Relaxed structures: Y8SiAs4S3

One point defect at a time was put into Y8SiAs4S3: As-on-S antisite; As vacancy (site 2 of 2); Ne interstitial. The perfect cell has 32 atoms. Its lattice was held, and the atoms relaxed.

Y8SiAs4S3 (R-3m), relaxed in r2SCAN:
{"group": "R-3m", "cell": {"a": 8.108, "c": 19.809}, "sites": [["As", "3b", 0, 0, 0.5], ["As", "9d", 0, 0.5, 0.5], ["S", "9e", 0, 0.5, 0], ["Si", "3a", 0, 0, 0], ["Y", "6c", 0, 0, 0.249], ["Y", "18h", 0.003, 0.5015, 0.7493]]}

Y8SiAs4S3 (R-3m), relaxed in PBEsol:
{"group": "R-3m", "cell": {"a": 8.003, "c": 19.54}, "sites": [["As", "3b", 0, 0, 0.5], ["As", "9d", 0, 0.5, 0.5], ["S", "9e", 0, 0.5, 0], ["Si", "3a", 0, 0, 0], ["Y", "6c", 0, 0, 0.2499], ["Y", "18h", 0.0013, 0.5006, 0.749]]}

A neutral As-on-S antisite in Y8SiAs4S3 (R-3m), 32-atom cell, relaxed in r2SCAN:
{"group": "C2/m", "cell": {"a": 14.043, "b": 8.108, "c": 14.011, "beta": 109.52}, "sites": [["As", "2c", 0, 0, 0.5], ["As", "4i", 0.2488, 0.5, 0.2486], ["As", "4i", 0.2494, 0, 0.2485], ["As", "8j", 0.0003, 0.2509, 0.7513], ["S", "2b", 0, 0.5, 0], ["S", "4e", 0.25, 0.25, 0], ["S", "4f", 0.25, 0.25, 0.5], ["Si", "2a", 0, 0, 0], ["Si", "2d", 0, 0.5, 0.5], ["Y", "4i", 0.1235, 0.5, 0.3757], ["Y", "4i", 0.124, 0, 0.8762], ["Y", "4i", 0.124, 0, 0.3737], ["Y", "4i", 0.1246, 0.5, 0.8738], ["Y", "8j", 0.1238, 0.248, 0.1237], ["Y", "8j", 0.1243, 0.2521, 0.6243]]}

A neutral As-on-S antisite in Y8SiAs4S3 (R-3m), 32-atom cell, relaxed in PBEsol:
{"group": "C2/m", "cell": {"a": 13.861, "b": 8.003, "c": 13.822, "beta": 109.53}, "sites": [["As", "2c", 0, 0, 0.5], ["As", "4i", 0.2491, 0.5, 0.2489], ["As", "4i", 0.2492, 0, 0.2481], ["As", "8j", 0.0002, 0.2508, 0.7512], ["S", "2b", 0, 0.5, 0], ["S", "4e", 0.25, 0.25, 0], ["S", "4f", 0.25, 0.25, 0.5], ["Si", "2a", 0, 0, 0], ["Si", "2d", 0, 0.5, 0.5], ["Y", "4i", 0.1246, 0.5, 0.3761], ["Y", "4i", 0.1249, 0.5, 0.8753], ["Y", "4i", 0.1249, 0, 0.3744], ["Y", "4i", 0.125, 0, 0.8767], ["Y", "8j", 0.124, 0.2497, 0.123], ["Y", "8j", 0.1251, 0.2517, 0.6244]]}

A neutral As vacancy (site 2 of 2) in Y8SiAs4S3 (R-3m), 32-atom cell, relaxed in r2SCAN:
{"group": "C2/m", "cell": {"a": 14.043, "b": 8.108, "c": 14.011, "beta": 109.52}, "sites": [["As", "2a", 0, 0, 0], ["As", "2b", 0, 0.5, 0], ["As", "2c", 0, 0, 0.5], ["As", "4e", 0.25, 0.25, 0], ["As", "4f", 0.25, 0.25, 0.5], ["S", "4i", 0.2488, 0, 0.7475], ["S", "8j", 0.0004, 0.2504, 0.251], ["Si", "4i", 0.2477, 0.5, 0.7477], ["Y", "4i", 0.125, 0, 0.876], ["Y", "4i", 0.1257, 0.5, 0.8733], ["Y", "4i", 0.1267, 0, 0.3748], ["Y", "4i", 0.1273, 0.5, 0.3742], ["Y", "8j", 0.1262, 0.2476, 0.1262], ["Y", "8j", 0.1268, 0.2495, 0.6268]]}

A neutral As vacancy (site 2 of 2) in Y8SiAs4S3 (R-3m), 32-atom cell, relaxed in PBEsol:
{"group": "C2/m", "cell": {"a": 13.861, "b": 8.003, "c": 13.822, "beta": 109.53}, "sites": [["As", "2b", 0, 0.5, 0], ["As", "2c", 0, 0, 0.5], ["As", "2d", 0, 0.5, 0.5], ["As", "4e", 0.25, 0.25, 0], ["As", "4f", 0.25, 0.25, 0.5], ["S", "4i", 0.2488, 0.5, 0.2472], ["S", "8j", 0.0003, 0.2497, 0.751], ["Si", "4i", 0.248, 0, 0.2479], ["Y", "4i", 0.1246, 0.5, 0.3747], ["Y", "4i", 0.1247, 0, 0.3728], ["Y", "4i", 0.1255, 0.5, 0.8743], ["Y", "4i", 0.1265, 0, 0.8731], ["Y", "8j", 0.1258, 0.2509, 0.6267], ["Y", "8j", 0.1266, 0.2515, 0.1274]]}

A neutral Ne interstitial in Y8SiAs4S3 (R-3m), 32-atom cell, relaxed in r2SCAN:
{"group": "R3m", "cell": {"a": 8.108, "c": 39.619}, "sites": [["As", "3a", 0, 0, 0.2619], ["As", "3a", 0, 0, 0.7588], ["As", "9b", 0.0004, 0.5002, 0.2606], ["As", "9b", 0.1676, 0.3353, 0.0922], ["Ne", "3a", 0, 0, 0.1924], ["S", "9b", 0.0227, 0.5113, 0.5088], ["S", "9b", 0.1668, 0.3337, 0.3431], ["Si", "3a", 0, 0, 0.0098], ["Si", "3a", 0, 0, 0.5095], ["Y", "3a", 0, 0, 0.1294], ["Y", "3a", 0, 0, 0.384], ["Y", "3a", 0, 0, 0.6356], ["Y", "3a", 0, 0, 0.8859], ["Y", "9b", 0.0016, 0.5008, 0.1344], ["Y", "9b", 0.0016, 0.5008, 0.6359], ["Y", "9b", 0.1672, 0.3344, 0.717], ["Y", "9b", 0.1735, 0.347, 0.2191]]}

A neutral Ne interstitial in Y8SiAs4S3 (R-3m), 32-atom cell, relaxed in PBEsol:
{"group": "R3m", "cell": {"a": 8.003, "c": 39.08}, "sites": [["As", "3a", 0, 0, 0.2411], ["As", "3a", 0, 0, 0.738], ["As", "9b", 0.0025, 0.5012, 0.2414], ["As", "9b", 0.1667, 0.3335, 0.0726], ["Ne", "3a", 0, 0, 0.8074], ["S", "9b", 0.0005, 0.5002, 0.9902], ["S", "9b", 0.1779, 0.3558, 0.8246], ["Si", "3a", 0, 0, 0.4906], ["Si", "3a", 0, 0, 0.9902], ["Y", "3a", 0, 0, 0.1142], ["Y", "3a", 0, 0, 0.364], ["Y", "3a", 0, 0, 0.6167], ["Y", "3a", 0, 0, 0.8705], ["Y", "9b", 0.0001, 0.5, 0.3638], ["Y", "9b", 0.0131, 0.5065, 0.1143], ["Y", "9b", 0.1669, 0.3338, 0.199], ["Y", "9b", 0.1671, 0.3342, 0.9499]]}
